Zr2Ni2In (Cmmm)

The starting structure is a calculated one from the Alexandria database (agm002167542).

The geometry is from r2SCAN (our DFT code, 500 eV cutoff) under symmetry constraints. Single-point runs followed with the hybrid HSE06 (our DFT code). Values from PBEsol (our DFT code) and the machine-learned potential SevenNet-l3i5 follow a separate relaxation.

Computing times, on virtual CPUs of a shared AMD EPYC server
Method | k-points | One run
r2SCAN (our DFT code) | 9×9×11 | 69 s on 1 CPU
r2SCAN (VASP) | 9×9×11 | not given
PBEsol (our DFT code) | 9×9×11 | 44 s on 1 CPU
MVS (VASP) | 9×9×11 | not given
r2SCAN+rVV10 (our DFT code) | 9×9×11 | 55 s on 1 CPU
HSE06 (our DFT code) | 9×9×10 | 64 s on 8 CPUs
SevenNet-l3i5 | n/a | under 1 s on 1 CPU
One run is the wall time to compute the 5-atom cell from scratch, at fixed geometry with those k-points, plus any analysis of its bands, orbitals and charges, which differs between methods.

The properties listed below are for a state with no moment on Ni. HSE06 tends to make a metal's bands too wide and its moments too large, so a GGA is often nearer to measurement. The density of states is a broadened average over interpolated bands, and can be 20% or more from the value at the Fermi level itself.

Orthorhombic, Cmmm (No. 65), with a = 3.929 Å, b = 13.513 Å, c = 3.321 Å
Ni 4j (0, 0.3049, 1/2)
Zr 4i (0, 0.1444, 0)
In 2c (0, 1/2, 1/2)

Property | r2SCAN | HSE06 | PBEsol | SevenNet-l3i5
Formation energy (eV/atom) | −0.519 | n/a | −0.516 | −0.479
Volume per atom (Å³) | 17.63 | n/a | 17.21 | 17.88
Bulk modulus (GPa) | n/a | n/a | 124 | 104
Density of states at E_F (states/eV per atom) | 0.63 | 0.50 | 0.71 | n/a
Shear modulus (GPa) | n/a | n/a | 55 | 31
Debye temperature from elasticity (K) | n/a | n/a | 339 | 256
Highest phonon at Γ (cm⁻¹) | n/a | n/a | 261 | 209

It has no band gap in r2SCAN, and the states at the Fermi level are mainly Zr d and Ni d. It has none in HSE06 either.

A sample of this composition has been made, with a cell that fits P42/mnm (Pöttgen et al., 1997).

At 0 K, PBEsol finds no imaginary vibration at the zone centre, though SevenNet-l3i5 finds it unstable, with imaginary vibration in a supercell of 80 atoms (down to 61i cm⁻¹).